Computed properties of Ag3PtAlGa (Pm)

This crystal was built from Au2Al (Pnma) by making a 1 + 1 superlattice of Al and Ga (010) planes, then replacing Au by Ag, then replacing 25% of the Ag by Pt in an ordered pattern.

Structure relaxed by r2SCAN in our DFT code. Also run on that structure: the hybrid HISS+SOC (our DFT code). Relaxed separately: PBEsol (our DFT code).

Computing times, on virtual CPUs of a shared AMD EPYC server
Method | k-points | One run
r2SCAN (our DFT code) | 10×5×3 | 2.7 min on 1 CPU
r2SCAN (GPAW) | 10×5×3 | not given
PBEsol (our DFT code) | 10×5×3 | 1.8 min on 1 CPU
MS-B86bl (VASP) | 10×5×3 | not given
HSE06 (our DFT code) | 10×5×3 | 2.4 min on 8 CPUs
HISS+SOC (our DFT code) | 10×5×3 | 8.7 min on 16 CPUs
One run is the wall time to compute the 12-atom cell from scratch, at fixed geometry with those k-points, plus any analysis of its bands, orbitals and charges, which differs between methods.

HISS+SOC tends to make a metal's bands too wide and its moments too large, so a GGA is often nearer to measurement. HISS is a doubly range-separated hybrid on PBE, with exact exchange only at middle range. The density of states is a broadened average over interpolated bands, and can be 20% or more from the value at the Fermi level itself.

The crystal is monoclinic (Pm). Its primitive cell in POSCAR format:
Ag3PtAlGa
1.0
0 0 -2.9765
0.0079 -6.9238 0
-9.4298 0.0107 0
Ga Al Pt Ag
2 2 2 6
Direct
0.75 0.3556 0.792
0.75 0.8778 0.7172
0.25 0.6225 0.225
0.25 0.1481 0.2873
0.75 0.419 0.3766
0.25 0.0761 0.8781
0.25 0.5816 0.6118
0.75 0.9162 0.1137
0.75 0.3376 0.0749
0.25 0.6507 0.93
0.25 0.1625 0.5715
0.75 0.8522 0.4217

Property | Method and value
Formation energy (eV/atom) | r2SCAN gives −0.228, PBEsol gives −0.259
Volume per atom (Å³) | r2SCAN gives 16.19, PBEsol gives 15.80
Density of states within 0.4 eV of E_F (states/eV per atom) | r2SCAN gives 0.26, PBEsol gives 0.28, HISS+SOC gives 0.22

It has no band gap in r2SCAN. It has none in HSE06 or HISS+SOC either.

At 0 K, the machine-learned potential SevenNet-l3i5 finds no imaginary vibration in a supercell of 48 atoms. Its r2SCAN energy of mixing from Ag4AlGa and Pt4AlGa in the Pmc21 structure is −57 meV/atom.